Relaxed structures: TaW2MoP4

In TaW2MoP4, one P atom in 16 (next to 3 Mo and 3 W) was replaced by B, S or Sb. All runs used one cell of 32 atoms, in which the atoms and the lattice relaxed.

TaW2MoP4 (P3m1), relaxed in PBEsol:
{"group": "P3m1", "cell": {"a": 3.227, "c": 12.872}, "sites": [["Mo", "1a", 0, 0, 0.5038], ["P", "1b", "1/3", "2/3", 0.1201], ["P", "1b", "1/3", "2/3", 0.3804], ["P", "1b", "1/3", "2/3", 0.6263], ["P", "1b", "1/3", "2/3", 0.8729], ["Ta", "1a", 0, 0, 0.2505], ["W", "1a", 0, 0, 0.7495], ["W", "1a", 0, 0, 0.9963]]}

TaW2MoP4 (P3m1), relaxed in r2SCAN+D3(BJ)-ATM:
{"group": "P3m1", "cell": {"a": 3.242, "c": 12.864}, "sites": [["Mo", "1a", 0, 0, 0.5039], ["P", "1b", "1/3", "2/3", 0.1197], ["P", "1b", "1/3", "2/3", 0.3802], ["P", "1b", "1/3", "2/3", 0.6267], ["P", "1b", "1/3", "2/3", 0.873], ["Ta", "1a", 0, 0, 0.2504], ["W", "1a", 0, 0, 0.7497], ["W", "1a", 0, 0, 0.9962]]}

TaW2MoP4 (P3m1), relaxed in HISS:
{"group": "P3m1", "cell": {"a": 3.217, "c": 12.829}, "sites": [["Mo", "1a", 0, 0, 0.496], ["P", "1b", "1/3", "2/3", 0.1271], ["P", "1b", "1/3", "2/3", 0.3737], ["P", "1b", "1/3", "2/3", 0.619], ["P", "1b", "1/3", "2/3", 0.8806], ["Ta", "1a", 0, 0, 0.7492], ["W", "1a", 0, 0, 0.0038], ["W", "1a", 0, 0, 0.2505]]}

TaW2MoP4 (P3m1), relaxed in HSE06:
{"group": "P3m1", "cell": {"a": 3.23, "c": 12.873}, "sites": [["Mo", "1a", 0, 0, 0.496], ["P", "1c", "2/3", "1/3", 0.1272], ["P", "1c", "2/3", "1/3", 0.3737], ["P", "1c", "2/3", "1/3", 0.6191], ["P", "1c", "2/3", "1/3", 0.8804], ["Ta", "1a", 0, 0, 0.7492], ["W", "1a", 0, 0, 0.0038], ["W", "1a", 0, 0, 0.2505]]}

B substituting for P (next to 3 Mo and 3 W) in TaW2MoP4 (P3m1), 1 in 16, relaxed in r2SCAN:
{"group": "P3m1", "cell": {"a": 6.467, "c": 12.855}, "sites": [["B", "1a", 0, 0, 0.6278], ["Mo", "1b", "1/3", "2/3", 0.5045], ["Mo", "3d", 0.3202, 0.1601, 0.5067], ["P", "1a", 0, 0, 0.1196], ["P", "1a", 0, 0, 0.3808], ["P", "1a", 0, 0, 0.873], ["P", "3d", 0.0011, 0.5005, 0.1198], ["P", "3d", 0.5003, 0.0007, 0.6265], ["P", "3d", 0.5015, 0.0029, 0.8699], ["P", "3d", 0.5016, 0.0032, 0.3836], ["Ta", "1b", "1/3", "2/3", 0.2519], ["Ta", "3d", 0.3339, 0.1669, 0.2508], ["W", "1b", "1/3", "2/3", 0.7489], ["W", "1b", "1/3", "2/3", 0.995], ["W", "3d", 0.3199, 0.16, 0.7465], ["W", "3d", 0.3341, 0.1671, 0.9957]]}

B substituting for P (next to 3 Mo and 3 W) in TaW2MoP4 (P3m1), 1 in 16, relaxed in PBEsol:
{"group": "P3m1", "cell": {"a": 6.414, "c": 12.847}, "sites": [["B", "1a", 0, 0, 0.6274], ["Mo", "1b", "1/3", "2/3", 0.5044], ["Mo", "3d", 0.32, 0.16, 0.5067], ["P", "1a", 0, 0, 0.12], ["P", "1a", 0, 0, 0.3808], ["P", "1a", 0, 0, 0.8732], ["P", "3d", 0.0014, 0.5007, 0.1203], ["P", "3d", 0.5004, 0.0009, 0.626], ["P", "3d", 0.5016, 0.0033, 0.8697], ["P", "3d", 0.5018, 0.0036, 0.3838], ["Ta", "1b", "1/3", "2/3", 0.2523], ["Ta", "3d", 0.3339, 0.167, 0.2509], ["W", "1b", "1/3", "2/3", 0.7486], ["W", "1b", "1/3", "2/3", 0.9949], ["W", "3d", 0.3197, 0.1598, 0.7462], ["W", "3d", 0.3343, 0.1672, 0.9959]]}

B substituting for P (next to 3 Mo and 3 W) in TaW2MoP4 (P3m1), 1 in 16, relaxed in r2SCAN+D3(BJ)-ATM:
{"group": "P3m1", "cell": {"a": 6.446, "c": 12.834}, "sites": [["B", "1a", 0, 0, 0.6278], ["Mo", "1b", "1/3", "2/3", 0.5044], ["Mo", "3d", 0.3202, 0.1601, 0.5067], ["P", "1a", 0, 0, 0.1197], ["P", "1a", 0, 0, 0.3808], ["P", "1a", 0, 0, 0.873], ["P", "3d", 0.0011, 0.5005, 0.1199], ["P", "3d", 0.5003, 0.0007, 0.6264], ["P", "3d", 0.5015, 0.003, 0.8699], ["P", "3d", 0.5016, 0.0032, 0.3836], ["Ta", "1b", "1/3", "2/3", 0.252], ["Ta", "3d", 0.3339, 0.1669, 0.2508], ["W", "1b", "1/3", "2/3", 0.7489], ["W", "1b", "1/3", "2/3", 0.995], ["W", "3d", 0.32, 0.16, 0.7465], ["W", "3d", 0.3341, 0.1671, 0.9958]]}

B substituting for P (next to 3 Mo and 3 W) in TaW2MoP4 (P3m1), 1 in 16, relaxed in HISS:
{"group": "P3m1", "cell": {"a": 6.396, "c": 12.802}, "sites": [["B", "1a", 0, 0, 0.6272], ["Mo", "1b", "1/3", "2/3", 0.5045], ["Mo", "3d", 0.3208, 0.1604, 0.5066], ["P", "1a", 0, 0, 0.1192], ["P", "1a", 0, 0, 0.3817], ["P", "1a", 0, 0, 0.8725], ["P", "3d", 0.0011, 0.5005, 0.1195], ["P", "3d", 0.5001, 0.0002, 0.626], ["P", "3d", 0.5014, 0.0029, 0.8697], ["P", "3d", 0.5016, 0.0032, 0.3847], ["Ta", "1b", "1/3", "2/3", 0.2522], ["Ta", "3d", 0.3339, 0.1669, 0.2511], ["W", "1b", "1/3", "2/3", 0.7488], ["W", "1b", "1/3", "2/3", 0.995], ["W", "3d", 0.3211, 0.1605, 0.7464], ["W", "3d", 0.334, 0.167, 0.9956]]}

B substituting for P (next to 3 Mo and 3 W) in TaW2MoP4 (P3m1), 1 in 16, relaxed in HSE06:
{"group": "P3m1", "cell": {"a": 6.421, "c": 12.846}, "sites": [["B", "1a", 0, 0, 0.6272], ["Mo", "1b", "1/3", "2/3", 0.5045], ["Mo", "3d", 0.3205, 0.1603, 0.5067], ["P", "1a", 0, 0, 0.1194], ["P", "1a", 0, 0, 0.3816], ["P", "1a", 0, 0, 0.8726], ["P", "3d", 0.0011, 0.5006, 0.1197], ["P", "3d", 0.5002, 0.0004, 0.626], ["P", "3d", 0.5015, 0.003, 0.8697], ["P", "3d", 0.5017, 0.0033, 0.3845], ["Ta", "1b", "1/3", "2/3", 0.2522], ["Ta", "3d", 0.3339, 0.167, 0.251], ["W", "1b", "1/3", "2/3", 0.7487], ["W", "1b", "1/3", "2/3", 0.9949], ["W", "3d", 0.3207, 0.1603, 0.7463], ["W", "3d", 0.3341, 0.167, 0.9957]]}

S substituting for P (next to 3 Mo and 3 W) in TaW2MoP4 (P3m1), 1 in 16, relaxed in r2SCAN:
{"group": "P3m1", "cell": {"a": 6.507, "c": 12.88}, "sites": [["Mo", "1b", "1/3", "2/3", 0.5041], ["Mo", "3d", 0.333, 0.1665, 0.5042], ["P", "1a", 0, 0, 0.1197], ["P", "1a", 0, 0, 0.3795], ["P", "1a", 0, 0, 0.8731], ["P", "3d", 0.0002, 0.5001, 0.1196], ["P", "3d", 0.0008, 0.5004, 0.6265], ["P", "3d", 0.5001, 0.0001, 0.8731], ["P", "3d", 0.5003, 0.0006, 0.3801], ["S", "1a", 0, 0, 0.6279], ["Ta", "1b", "1/3", "2/3", 0.2506], ["Ta", "3d", 0.3335, 0.1668, 0.2505], ["W", "1b", "1/3", "2/3", 0.7496], ["W", "1b", "1/3", "2/3", 0.9961], ["W", "3d", 0.3334, 0.1667, 0.996], ["W", "3d", 0.3347, 0.1674, 0.7498]]}

S substituting for P (next to 3 Mo and 3 W) in TaW2MoP4 (P3m1), 1 in 16, relaxed in PBEsol:
{"group": "P3m1", "cell": {"a": 6.455, "c": 12.861}, "sites": [["Mo", "1b", "1/3", "2/3", 0.5039], ["Mo", "3d", 0.3322, 0.1661, 0.5043], ["P", "1a", 0, 0, 0.1201], ["P", "1a", 0, 0, 0.3796], ["P", "1a", 0, 0, 0.8731], ["P", "3d", 0.0002, 0.5001, 0.1201], ["P", "3d", 0.0007, 0.5004, 0.6261], ["P", "3d", 0.5001, 0.0002, 0.8729], ["P", "3d", 0.5003, 0.0006, 0.3805], ["S", "1a", 0, 0, 0.6273], ["Ta", "1b", "1/3", "2/3", 0.2509], ["Ta", "3d", 0.3336, 0.1668, 0.2506], ["W", "1b", "1/3", "2/3", 0.7493], ["W", "1b", "1/3", "2/3", 0.9961], ["W", "3d", 0.3335, 0.1668, 0.996], ["W", "3d", 0.3339, 0.167, 0.7493]]}

S substituting for P (next to 3 Mo and 3 W) in TaW2MoP4 (P3m1), 1 in 16, relaxed in r2SCAN+D3(BJ)-ATM:
{"group": "P3m1", "cell": {"a": 6.485, "c": 12.858}, "sites": [["Mo", "1b", "1/3", "2/3", 0.504], ["Mo", "3d", 0.3329, 0.1665, 0.5042], ["P", "1a", 0, 0, 0.1198], ["P", "1a", 0, 0, 0.3795], ["P", "1a", 0, 0, 0.8731], ["P", "3d", 0.0002, 0.5001, 0.1197], ["P", "3d", 0.0008, 0.5004, 0.6265], ["P", "3d", 0.5001, 0.0001, 0.8731], ["P", "3d", 0.5003, 0.0006, 0.3801], ["S", "1a", 0, 0, 0.6278], ["Ta", "1b", "1/3", "2/3", 0.2507], ["Ta", "3d", 0.3335, 0.1668, 0.2505], ["W", "1b", "1/3", "2/3", 0.7496], ["W", "1b", "1/3", "2/3", 0.9961], ["W", "3d", 0.3334, 0.1667, 0.996], ["W", "3d", 0.3346, 0.1673, 0.7497]]}

S substituting for P (next to 3 Mo and 3 W) in TaW2MoP4 (P3m1), 1 in 16, relaxed in HISS:
{"group": "P3m1", "cell": {"a": 6.433, "c": 12.823}, "sites": [["Mo", "1b", "1/3", "2/3", 0.5042], ["Mo", "3d", 0.3322, 0.1661, 0.5046], ["P", "1a", 0, 0, 0.1193], ["P", "1a", 0, 0, 0.3802], ["P", "1a", 0, 0, 0.8728], ["P", "3d", 0.0002, 0.5001, 0.1192], ["P", "3d", 0.0009, 0.5004, 0.626], ["P", "3d", 0.5001, 0.0002, 0.8729], ["P", "3d", 0.5004, 0.0008, 0.3811], ["S", "1a", 0, 0, 0.6275], ["Ta", "1b", "1/3", "2/3", 0.2511], ["Ta", "3d", 0.3335, 0.1668, 0.251], ["W", "1b", "1/3", "2/3", 0.7492], ["W", "1b", "1/3", "2/3", 0.996], ["W", "3d", 0.3333, 0.1666, 0.9958], ["W", "3d", 0.3343, 0.1671, 0.7493]]}

S substituting for P (next to 3 Mo and 3 W) in TaW2MoP4 (P3m1), 1 in 16, relaxed in HSE06:
{"group": "P3m1", "cell": {"a": 6.46, "c": 12.864}, "sites": [["Mo", "1b", "1/3", "2/3", 0.5042], ["Mo", "3d", 0.3322, 0.1661, 0.5045], ["P", "1a", 0, 0, 0.1195], ["P", "1a", 0, 0, 0.3801], ["P", "1a", 0, 0, 0.8729], ["P", "3d", 0.0002, 0.5001, 0.1195], ["P", "3d", 0.0008, 0.5004, 0.626], ["P", "3d", 0.5001, 0.0001, 0.8728], ["P", "3d", 0.5004, 0.0007, 0.381], ["S", "1a", 0, 0, 0.6274], ["Ta", "1b", "1/3", "2/3", 0.2511], ["Ta", "3d", 0.3335, 0.1668, 0.2509], ["W", "1b", "1/3", "2/3", 0.7493], ["W", "1b", "1/3", "2/3", 0.996], ["W", "3d", 0.3334, 0.1667, 0.9959], ["W", "3d", 0.3342, 0.1671, 0.7493]]}

Sb substituting for P (next to 3 Mo and 3 W) in TaW2MoP4 (P3m1), 1 in 16, relaxed in r2SCAN:
{"group": "P3m1", "cell": {"a": 6.556, "c": 12.983}, "sites": [["Mo", "1b", "1/3", "2/3", 0.5025], ["Mo", "3d", 0.3585, 0.1792, 0.4979], ["P", "1a", 0, 0, 0.1203], ["P", "1a", 0, 0, 0.3816], ["P", "1a", 0, 0, 0.8717], ["P", "3d", 0.0031, 0.5016, 0.8781], ["P", "3d", 0.0041, 0.5021, 0.3747], ["P", "3d", 0.5001, 0.0003, 0.6272], ["P", "3d", 0.5009, 0.0019, 0.1194], ["Sb", "1a", 0, 0, 0.6249], ["Ta", "1b", "1/3", "2/3", 0.2475], ["Ta", "3d", 0.3326, 0.1663, 0.2496], ["W", "1b", "1/3", "2/3", 0.7518], ["W", "1b", "1/3", "2/3", 0.9982], ["W", "3d", 0.3304, 0.1652, 0.9976], ["W", "3d", 0.3561, 0.1781, 0.756]]}

Sb substituting for P (next to 3 Mo and 3 W) in TaW2MoP4 (P3m1), 1 in 16, relaxed in PBEsol:
{"group": "P3m1", "cell": {"a": 6.499, "c": 12.978}, "sites": [["Mo", "1b", "1/3", "2/3", 0.5023], ["Mo", "3d", 0.3581, 0.1791, 0.4974], ["P", "1a", 0, 0, 0.1207], ["P", "1a", 0, 0, 0.382], ["P", "1a", 0, 0, 0.8714], ["P", "3d", 0.0036, 0.5018, 0.8781], ["P", "3d", 0.0047, 0.5023, 0.375], ["P", "3d", 0.5003, 0.0005, 0.6268], ["P", "3d", 0.5012, 0.0023, 0.12], ["Sb", "1a", 0, 0, 0.6247], ["Ta", "1b", "1/3", "2/3", 0.2473], ["Ta", "3d", 0.3324, 0.1662, 0.2497], ["W", "1b", "1/3", "2/3", 0.7515], ["W", "1b", "1/3", "2/3", 0.9986], ["W", "3d", 0.3304, 0.1652, 0.9976], ["W", "3d", 0.356, 0.178, 0.756]]}

Sb substituting for P (next to 3 Mo and 3 W) in TaW2MoP4 (P3m1), 1 in 16, relaxed in r2SCAN+D3(BJ)-ATM:
{"group": "P3m1", "cell": {"a": 6.533, "c": 12.962}, "sites": [["Mo", "1b", "1/3", "2/3", 0.5025], ["Mo", "3d", 0.3583, 0.1791, 0.4978], ["P", "1a", 0, 0, 0.1204], ["P", "1a", 0, 0, 0.3817], ["P", "1a", 0, 0, 0.8716], ["P", "3d", 0.0031, 0.5016, 0.8781], ["P", "3d", 0.0043, 0.5021, 0.3747], ["P", "3d", 0.5001, 0.0002, 0.6272], ["P", "3d", 0.501, 0.0019, 0.1195], ["Sb", "1a", 0, 0, 0.6248], ["Ta", "1b", "1/3", "2/3", 0.2475], ["Ta", "3d", 0.3326, 0.1663, 0.2496], ["W", "1b", "1/3", "2/3", 0.7517], ["W", "1b", "1/3", "2/3", 0.9983], ["W", "3d", 0.3303, 0.1652, 0.9976], ["W", "3d", 0.3558, 0.1779, 0.756]]}

Sb substituting for P (next to 3 Mo and 3 W) in TaW2MoP4 (P3m1), 1 in 16, relaxed in HISS:
{"group": "P3m1", "cell": {"a": 6.482, "c": 12.925}, "sites": [["Mo", "1b", "1/3", "2/3", 0.5027], ["Mo", "3d", 0.3583, 0.1791, 0.4982], ["P", "1a", 0, 0, 0.12], ["P", "1a", 0, 0, 0.3831], ["P", "1a", 0, 0, 0.8719], ["P", "3d", 0.0028, 0.5014, 0.8777], ["P", "3d", 0.0042, 0.5021, 0.3754], ["P", "3d", 0.5003, 0.0006, 0.6268], ["P", "3d", 0.5009, 0.0019, 0.1189], ["Sb", "1a", 0, 0, 0.6241], ["Ta", "1b", "1/3", "2/3", 0.248], ["Ta", "3d", 0.3329, 0.1664, 0.2501], ["W", "1b", "1/3", "2/3", 0.7513], ["W", "1b", "1/3", "2/3", 0.998], ["W", "3d", 0.3303, 0.1651, 0.9976], ["W", "3d", 0.3546, 0.1773, 0.7555]]}

Sb substituting for P (next to 3 Mo and 3 W) in TaW2MoP4 (P3m1), 1 in 16, relaxed in HSE06:
{"group": "P3m1", "cell": {"a": 6.509, "c": 12.969}, "sites": [["Mo", "1b", "1/3", "2/3", 0.5027], ["Mo", "3d", 0.3585, 0.1792, 0.4981], ["P", "1a", 0, 0, 0.1203], ["P", "1a", 0, 0, 0.3829], ["P", "1a", 0, 0, 0.8717], ["P", "3d", 0.0029, 0.5015, 0.8778], ["P", "3d", 0.0043, 0.5021, 0.3753], ["P", "3d", 0.5002, 0.0005, 0.6267], ["P", "3d", 0.501, 0.0019, 0.1191], ["Sb", "1a", 0, 0, 0.6243], ["Ta", "1b", "1/3", "2/3", 0.2478], ["Ta", "3d", 0.3328, 0.1664, 0.25], ["W", "1b", "1/3", "2/3", 0.7514], ["W", "1b", "1/3", "2/3", 0.9981], ["W", "3d", 0.3302, 0.1651, 0.9976], ["W", "3d", 0.3551, 0.1775, 0.7556]]}
